Relaxed structures: Mg2Si

A uniaxial stress strained Mg2Si along [111]. Positive strain is tensile. The atoms and the rest of the lattice relaxed, so that the only stress is the imposed one.

Mg2Si (Fm-3m), relaxed in rSCAN (VASP):
{"group": "Fm-3m", "cell": {"a": 6.321}, "sites": [["Mg", "8c", 0.25, 0.25, 0.25], ["Si", "4a", 0, 0, 0]]}

Mg2Si (Fm-3m), -2.4% uniaxial strain along [111], relaxed in r2SCAN (VASP):
{"group": "R-3m", "cell": {"a": 4.493, "c": 10.697}, "sites": [["Mg", "6c", 0, 0, 0.251], ["Si", "3a", 0, 0, 0]]}

Mg2Si (Fm-3m), -2.4% uniaxial strain along [111], relaxed in PBEsol (VASP):
{"group": "R-3m", "cell": {"a": 4.493, "c": 10.692}, "sites": [["Mg", "6c", 0, 0, 0.2512], ["Si", "3a", 0, 0, 0]]}

Mg2Si (Fm-3m), -2.4% uniaxial strain along [111], relaxed in rSCAN (VASP):
{"group": "R-3m", "cell": {"a": 4.488, "c": 10.686}, "sites": [["Mg", "6c", 0, 0, 0.251], ["Si", "3a", 0, 0, 0]]}

Mg2Si (Fm-3m), -2.4% uniaxial strain along [111], relaxed in PBE (CP2K):
{"group": "R-3m", "cell": {"a": 4.529, "c": 10.784}, "sites": [["Mg", "6c", 0, 0, 0.2504], ["Si", "3a", 0, 0, 0]]}

Mg2Si (Fm-3m), -1.2% uniaxial strain along [111], relaxed in r2SCAN (VASP):
{"group": "R-3m", "cell": {"a": 4.484, "c": 10.829}, "sites": [["Mg", "6c", 0, 0, 0.2504], ["Si", "3a", 0, 0, 0]]}

Mg2Si (Fm-3m), -1.2% uniaxial strain along [111], relaxed in PBEsol (VASP):
{"group": "R-3m", "cell": {"a": 4.482, "c": 10.823}, "sites": [["Mg", "6c", 0, 0, 0.2505], ["Si", "3a", 0, 0, 0]]}

Mg2Si (Fm-3m), -1.2% uniaxial strain along [111], relaxed in rSCAN (VASP):
{"group": "R-3m", "cell": {"a": 4.479, "c": 10.817}, "sites": [["Mg", "6c", 0, 0, 0.2504], ["Si", "3a", 0, 0, 0]]}

Mg2Si (Fm-3m), -1.2% uniaxial strain along [111], relaxed in PBE (CP2K):
{"group": "R-3m", "cell": {"a": 4.52, "c": 10.917}, "sites": [["Mg", "6c", 0, 0, 0.2501], ["Si", "3a", 0, 0, 0]]}

Mg2Si (Fm-3m), +1.2% uniaxial strain along [111], relaxed in r2SCAN (VASP):
{"group": "R-3m", "cell": {"a": 4.466, "c": 11.092}, "sites": [["Mg", "6c", 0, 0, 0.2497], ["Si", "3a", 0, 0, 0]]}

Mg2Si (Fm-3m), +1.2% uniaxial strain along [111], relaxed in PBEsol (VASP):
{"group": "R-3m", "cell": {"a": 4.463, "c": 11.086}, "sites": [["Mg", "6c", 0, 0, 0.2496], ["Si", "3a", 0, 0, 0]]}

Mg2Si (Fm-3m), +1.2% uniaxial strain along [111], relaxed in rSCAN (VASP):
{"group": "R-3m", "cell": {"a": 4.461, "c": 11.08}, "sites": [["Mg", "6c", 0, 0, 0.2497], ["Si", "3a", 0, 0, 0]]}

Mg2Si (Fm-3m), +1.2% uniaxial strain along [111], relaxed in PBE (CP2K):
{"group": "R-3m", "cell": {"a": 4.502, "c": 11.182}, "sites": [["Mg", "6c", 0, 0, 0.2499], ["Si", "3a", 0, 0, 0]]}

Mg2Si (Fm-3m), +2.4% uniaxial strain along [111], relaxed in r2SCAN (VASP):
{"group": "R-3m", "cell": {"a": 4.458, "c": 11.223}, "sites": [["Mg", "6c", 0, 0, 0.2496], ["Si", "3a", 0, 0, 0]]}

Mg2Si (Fm-3m), +2.4% uniaxial strain along [111], relaxed in PBEsol (VASP):
{"group": "R-3m", "cell": {"a": 4.454, "c": 11.218}, "sites": [["Mg", "6c", 0, 0, 0.2494], ["Si", "3a", 0, 0, 0]]}

Mg2Si (Fm-3m), +2.4% uniaxial strain along [111], relaxed in PBE (ABINIT):
{"group": "R-3m", "cell": {"a": 4.482, "c": 11.289}, "sites": [["Mg", "6c", 0, 0, 0.2495], ["Si", "3a", 0, 0, 0]]}

Mg2Si (Fm-3m), +2.4% uniaxial strain along [111], relaxed in rSCAN (VASP):
{"group": "R-3m", "cell": {"a": 4.453, "c": 11.212}, "sites": [["Mg", "6c", 0, 0, 0.2496], ["Si", "3a", 0, 0, 0]]}

Mg2Si (Fm-3m), +2.4% uniaxial strain along [111], other dimensions held, relaxed in r2SCAN (VASP):
{"group": "R-3m", "cell": {"a": 4.474, "c": 11.223}, "sites": [["Mg", "6c", 0, 0, 0.2497], ["Si", "3a", 0, 0, 0]]}

Mg2Si (Fm-3m), +2.4% uniaxial strain along [111], other dimensions held, relaxed in PBEsol (VASP):
{"group": "R-3m", "cell": {"a": 4.472, "c": 11.218}, "sites": [["Mg", "6c", 0, 0, 0.2495], ["Si", "3a", 0, 0, 0]]}

Mg2Si (Fm-3m), +2.4% uniaxial strain along [111], other dimensions held, relaxed in rSCAN (VASP):
{"group": "R-3m", "cell": {"a": 4.47, "c": 11.212}, "sites": [["Mg", "6c", 0, 0, 0.2496], ["Si", "3a", 0, 0, 0]]}

Mg2Si (Fm-3m), +2.4% uniaxial strain along [111], other dimensions held, relaxed in PBE (CP2K):
{"group": "R-3m", "cell": {"a": 4.511, "c": 11.315}, "sites": [["Mg", "6c", 0, 0, 0.2499], ["Si", "3a", 0, 0, 0]]}
